Computed properties of Ru2Mo2Si3Ge (P4mm)

Ru2Mo2Si3Ge was built from Co2Mo2Si3Ge (P4mm; itself made from CoSi by substitution) by replacing Co by Ru.

r2SCAN: meta-GGA DFT (our DFT code), gave the structure
HSE06: hybrid DFT (our DFT code), relaxed for itself
PBEsol: plane-wave DFT (VASP), relaxed for itself
PET-OMat-S: machine-learned potential, relaxed for itself

Computing times, on virtual CPUs of a shared AMD EPYC server
Method | k-points | One run
r2SCAN (our DFT code) | 12×12×3 | 73 s on 1 CPU
PBEsol (VASP) | 12×12×3 | not given
r2SCAN+rVV10 (our DFT code) | 12×12×3 | 34 s on 1 CPU
HSE06 (our DFT code) | 10×10×3 | 62 s on 4 CPUs
PET-OMat-S | n/a | under 1 s on 1 CPU
One run is the wall time to compute the 8-atom cell from scratch, at fixed geometry with those k-points, plus any analysis of its bands, orbitals and charges, which differs between methods.

HSE06 tends to make a metal's bands too wide and its moments too large, so a GGA is often nearer to measurement. The density of states is a broadened average over interpolated bands, and can be 20% or more from the value at the Fermi level itself.

Property | r2SCAN | HSE06 | PBEsol | PET-OMat-S
Formation energy (eV/atom) | −0.254 | −0.323 | −0.361 | −0.266
Volume per atom (Å³) | 13.41 | 13.27 | 13.32 | 13.69
Bulk modulus (GPa) | n/a | n/a | n/a | 209
Density of states at E_F (states/eV per atom) | 0.60 | 0.55 | 0.63 | n/a

It has no band gap in r2SCAN, and the states at the Fermi level are mainly Mo d. It has none in HSE06 either.

At 0 K, PET-OMat-S finds no imaginary vibration in a supercell of 32 atoms.

The crystal is tetragonal (P4mm). Its primitive cell in POSCAR format:
Ru2Mo2Si3Ge
1.0
2.9584 0 0
0 2.9584 0
0 0 12.259
Si Ru Ge Mo
3 2 1 2
Direct
0.5 0.5 0.8707
0.5 0.5 0.6146
0.5 0.5 0.378
0 0 0.4981
0 0 0.263
0.5 0.5 0.1345
0 0 0.9949
0 0 0.7462